Y3As2Bi (P-3m1)

The starting structure is a calculated one from the Open Quantum Materials Database.

Method
r2SCAN: meta-GGA DFT (our DFT code), gave the structure
PBEsol: plane-wave DFT (our DFT code), relaxed for itself
SevenNet-0: machine-learned potential, relaxed for itself

Computing times, on virtual CPUs of a shared AMD EPYC server
Method | k-points | One run
r2SCAN (our DFT code) | 11×11×4 | 63 s on 1 CPU
r2SCAN (VASP) | 11×11×4 | not given
PBEsol (our DFT code) | 11×11×4 | 42 s on 1 CPU
OFR2 (VASP) | 11×11×4 | not given
r2SCAN+SOC (our DFT code) | 11×11×4 | 59 s on 2 CPUs
MGGAC (VASP) | 11×11×4 | not given
HSE06 (our DFT code) | 6×6×2 | 56 s on 2 CPUs
SevenNet-0 | n/a | under 1 s on 1 CPU
One run is the wall time to compute the 6-atom cell from scratch, at fixed geometry with those k-points, plus any analysis of its bands, orbitals and charges, which differs between methods.

The density of states is a broadened average over interpolated bands, and can be 20% or more from the value at the Fermi level itself.

Structure
The crystal is trigonal (P-3m1). Its primitive cell in POSCAR format:
Y3As2Bi
1.0
2.1045 -3.6451 0
2.1045 3.6451 0
0 0 10.4815
As Y Bi
2 3 1
Direct
0.6667 0.3333 0.8415
0.3333 0.6667 0.1585
0 0 0
0.6667 0.3333 0.313
0.3333 0.6667 0.687
0 0 0.5

Properties
Formation energy (eV/atom): r2SCAN gives −1.584, PBEsol gives −1.365, SevenNet-0 gives −1.326
Volume per atom (Å³): r2SCAN gives 26.80, PBEsol gives 25.75, SevenNet-0 gives 26.92
Bulk modulus (GPa): PBEsol gives 75, SevenNet-0 gives 63
Density of states at E_F (states/eV per atom): r2SCAN gives 0.16, PBEsol gives 0.24
Shear modulus (GPa): PBEsol gives 42, SevenNet-0 gives 27
Debye temperature from elasticity (K): PBEsol gives 281, SevenNet-0 gives 229
Highest phonon at Γ (cm⁻¹): PBEsol gives 200, SevenNet-0 gives 182

It has no band gap in r2SCAN, and the states at the Fermi level are mainly Y d and Bi p.

Stability
At 0 K, PBEsol finds no imaginary vibration at the zone centre.